Relaxed structures: W3MoSe8

One point defect at a time was put into W3MoSe8: Se vacancy (site 3 of 4); Se vacancy (site 4 of 4); W vacancy (site 1 of 2). The perfect cell has 36 atoms. Its lattice was held, and the atoms relaxed.

A neutral Se vacancy (site 3 of 4) in W3MoSe8 (P-6m2), 36-atom cell, relaxed in PBE+D3(BJ) (VASP):
{"group": "P31m", "cell": {"a": 5.681, "c": 25.546}, "sites": [["Mo", "1a", 0, 0, 0.9999], ["Mo", "2b", "1/3", "2/3", 0.9999], ["Se", "1a", 0, 0, 0.1825], ["Se", "1a", 0, 0, 0.6841], ["Se", "1a", 0, 0, 0.8162], ["Se", "2b", "1/3", "2/3", 0.186], ["Se", "2b", "1/3", "2/3", 0.3159], ["Se", "2b", "1/3", "2/3", 0.6841], ["Se", "2b", "1/3", "2/3", 0.8162], ["Se", "3c", 0, 0.3326, 0.4335], ["Se", "3c", 0, 0.3333, 0.9343], ["Se", "3c", 0, 0.3335, 0.0655], ["Se", "3c", 0, 0.3335, 0.5656], ["W", "1a", 0, 0, 0.4997], ["W", "2b", "1/3", "2/3", 0.4995], ["W", "3c", 0, 0.3181, 0.2505], ["W", "3c", 0, 0.3333, 0.7501]]}

A neutral Se vacancy (site 4 of 4) in W3MoSe8 (P-6m2), 36-atom cell, relaxed in PBE+D3(BJ) (VASP):
{"group": "P31m", "cell": {"a": 5.681, "c": 25.546}, "sites": [["Mo", "3c", 0, 0.6667, 0.0003], ["Se", "1a", 0, 0, 0.0659], ["Se", "1a", 0, 0, 0.5671], ["Se", "1a", 0, 0, 0.9347], ["Se", "2b", "1/3", "2/3", 0.0658], ["Se", "2b", "1/3", "2/3", 0.4337], ["Se", "2b", "1/3", "2/3", 0.5637], ["Se", "2b", "1/3", "2/3", 0.9347], ["Se", "3c", 0, 0.6665, 0.184], ["Se", "3c", 0, 0.6665, 0.6844], ["Se", "3c", 0, 0.6667, 0.8165], ["Se", "3c", 0, 0.6674, 0.3161], ["W", "1a", 0, 0, 0.2499], ["W", "1a", 0, 0, 0.7504], ["W", "2b", "1/3", "2/3", 0.2501], ["W", "2b", "1/3", "2/3", 0.7504], ["W", "3c", 0, 0.6819, 0.4991]]}

A neutral W vacancy (site 1 of 2) in W3MoSe8 (P-6m2), 36-atom cell, spin-polarized, relaxed in PBE+D3(BJ) (VASP):
{"group": "P31m", "cell": {"a": 5.681, "c": 25.546}, "sites": [["Mo", "3c", 0, 0.6659, 0.0008], ["Se", "1a", 0, 0, 0.0662], ["Se", "1a", 0, 0, 0.4336], ["Se", "1a", 0, 0, 0.5654], ["Se", "1a", 0, 0, 0.9353], ["Se", "2b", "1/3", "2/3", 0.0666], ["Se", "2b", "1/3", "2/3", 0.4333], ["Se", "2b", "1/3", "2/3", 0.5656], ["Se", "2b", "1/3", "2/3", 0.9351], ["Se", "3c", 0, 0.6667, 0.8163], ["Se", "3c", 0, 0.6667, 0.6843], ["Se", "3c", 0, 0.6703, 0.1849], ["Se", "3c", 0, 0.6704, 0.314], ["W", "1a", 0, 0, 0.7503], ["W", "2b", "1/3", "2/3", 0.2493], ["W", "2b", "1/3", "2/3", 0.7503], ["W", "3c", 0, 0.6659, 0.4995]]}
